Crystal record: YSc2GaN (P4/mmm)

The starting structure is a calculated one from the Alexandria database (agm001613621).

Structure relaxed by r2SCAN in our DFT code. Relaxed separately: PBEsol (our DFT code).

Computing times, on virtual CPUs of a shared AMD EPYC server
Method | k-points | One run
r2SCAN (our DFT code) | 8×8×8 | 30 s on 1 CPU
r2SCAN (VASP) | 8×8×8 | not given
PBEsol (our DFT code) | 8×8×8 | 19 s on 1 CPU
r2SCAN+rVV10 (VASP) | 8×8×8 | not given
HSE06 (our DFT code) | 7×7×7 | 42 s on 2 CPUs
One run is the wall time to compute the 5-atom cell from scratch, at fixed geometry with those k-points, plus any analysis of its bands, orbitals and charges, which differs between methods.

The plasma energy is the unscreened one, from the bands' slopes on the Fermi surface, which was sampled on a fine grid of its own, and not on the k-mesh. It is not the plasmon's energy, which is shifted by transitions between bands. Among metals that have been measured, Drude fits to optical data mostly come within 10% of such values for simple and noble metals. They are up to about 40% lower for transition metals and their compounds, and lower still for strongly correlated ones. The mean over directions is a root mean square. The product ρλ of resistivity and mean free path follows from the Fermi surface alone, which was sampled on a fine grid of its own, and not on the k-mesh. It assumes one mean free path λ for all electrons, and gives neither ρ nor λ by itself. The smaller it is, the less resistivity a thin film's or wire's surfaces add. As a guide to real films it is rough: among metals that have been measured, fits to resistivity against thickness match it for some, and are larger for most, at times tenfold. The mean over directions is a harmonic one.

data_YSc2GaN
_symmetry_space_group_name_H-M 'P4/mmm'
_symmetry_Int_Tables_number 123
_cell_length_a 4.41
_cell_length_b 4.41
_cell_length_c 4.691
_cell_angle_alpha 90
_cell_angle_beta 90
_cell_angle_gamma 90
loop_
_atom_site_label
_atom_site_fract_x
_atom_site_fract_y
_atom_site_fract_z
N1 0 0 0.5
Sc1 0 0.5 0.5
Ga1 0.5 0.5 0
Y1 0 0 0

Formation energy (eV/atom): r2SCAN gives −1.228, PBEsol gives −1.173
Volume per atom (Å³): r2SCAN gives 18.25, PBEsol gives 17.79
Drude plasma energy (mean over directions), in eV: r2SCAN gives 3.08, PBEsol gives 3.09
Resistivity times mean free path, ρλ (mean over directions), in 10⁻¹⁶ Ω m²: r2SCAN gives 20.3, PBEsol gives 20.2

It has no band gap in r2SCAN, and the states at the Fermi level are mainly Sc d and Y d. It has none in HSE06 either.

At 0 K, PBEsol finds an imaginary vibration in a supercell of 1080 atoms, which may only come from too few k-points.